Crystal record: La4TeSe3S2 (Pm)

La4TeSe3S2 was built from Bi2Te2S (R-3m) by replacing Bi by La, then replacing 75% of the Te by Se in an ordered pattern.

Method
The geometry is from r2SCAN+D3(BJ) (our DFT code, 500 eV cutoff) under symmetry constraints. Values from the hybrid HSE06+D3(BJ) (our DFT code) and rVV10 (our DFT code) follow a separate relaxation.

Computing times, on virtual CPUs of a shared AMD EPYC server
Method | k-points | One run
r2SCAN+D3(BJ) (our DFT code) | 6×4×3 | 2.8 min on 1 CPU
r2SCAN+D3(BJ) (VASP) | 6×4×3 | not given
rVV10 (our DFT code) | 6×4×3 | 88 s on 1 CPU
DSH (VASP) | 3×2×2 | not given
HSE06+D3(BJ) (our DFT code) | 4×2×2 | 2.8 min on 1 CPU
One run is the wall time to compute the 10-atom cell from scratch, at fixed geometry with those k-points, plus any analysis of its bands, orbitals and charges, which differs between methods. One run of DSH (VASP) leaves out the run for its permittivity. Semilocal runs correct the energies, forces and stresses of HSE06+D3(BJ) (our DFT code) for a coarse k-mesh, and a single run's time leaves them out.

Spin-orbit coupling is left out of the properties listed below, though the crystal holds Te. The formation energy's elemental references include the S8 molecule. HSE06+D3(BJ) (our DFT code): In tests on layered crystals, this functional made a layer's own lattice about 1% too small, and put the layers about 3% too close. The HSE06+D3(BJ) k-mesh is coarse, which can put its gap about 0.05 eV off.

Structure
The crystal is monoclinic, Pm (No. 6), with a = 7.652 Å, b = 4.421 Å, c = 10.032 Å, β = 104.4°. Its sites are S 1a (0.001, 0, 0.0043), 1b (0.502, 1/2, 0.0022); Se 1a (0.772, 0, 0.3278), 1b (0.273, 1/2, 0.3234), 1b (0.730, 1/2, 0.6785); Te 1a (0.216, 0, 0.6450); La 1b (0.104, 1/2, 0.8223), 1a (0.612, 0, 0.8171), 1b (0.894, 1/2, 0.1914), 1a (0.396, 0, 0.1880).

Properties
Property | Method and value
Band gap (eV) | r2SCAN+D3(BJ) gives 1.77, HSE06+D3(BJ) gives 2.02, rVV10 gives 1.34
Formation energy (eV/atom) | r2SCAN+D3(BJ) gives −2.155, HSE06+D3(BJ) gives −2.112, rVV10 gives −1.883
Volume per atom (Å³) | r2SCAN+D3(BJ) gives 32.87, HSE06+D3(BJ) gives 30.84, rVV10 gives 33.16
Bulk modulus (GPa) | HSE06+D3(BJ) gives 36, rVV10 gives 29

In r2SCAN+D3(BJ) the gap is indirect. The hybrid DSH in the program VASP disagrees on the band gap, giving 2.63 eV. rSCAN in the program GPAW has no result, as it didn't converge within the allowed steps.

Stability
At 0 K, r2SCAN+D3(BJ) finds no imaginary vibration at the zone centre.